Relaxed structures: PbSnS2

The crystal structure of PbSnS2 was changed from Cm to Pmc21 or R-3m. The composition was held, and the atoms and the lattice relaxed within each structure's symmetry.

PbSnS2 (Cm), relaxed in rev-vdW-DF2 (VASP):
{"group": "Cm", "cell": {"a": 21.631, "b": 4.164, "c": 7.215, "beta": 109.48}, "sites": [["Pb", "2a", 0.1656, 0, 0.8342], ["Pb", "2a", 0.167, 0.5, 0.3336], ["Pb", "2a", 0.3349, 0, 0.67], ["S", "2a", 0.0792, 0.5, 0.9144], ["S", "2a", 0.0801, 0, 0.4081], ["S", "2a", 0.2504, 0.5, 0.753], ["S", "2a", 0.2524, 0, 0.2463], ["S", "2a", 0.4177, 0, 0.089], ["S", "2a", 0.4182, 0.5, 0.5765], ["Sn", "2a", 0.3353, 0.5, 0.1706], ["Sn", "2a", 0.4995, 0, 0.5004], ["Sn", "2a", 0.4996, 0.5, 0.004]]}

PbSnS2 (Pmc21), relaxed in rev-vdW-DF2 (VASP):
{"group": "Pmc2_1", "cell": {"a": 4.109, "b": 4.281, "c": 11.557}, "sites": [["Pb", "2a", 0, 0.1385, 0.6165], ["S", "2a", 0, 0.2202, 0.8588], ["S", "2b", 0.5, 0.3064, 0.151], ["Sn", "2b", 0.5, 0.3732, 0.3737]]}
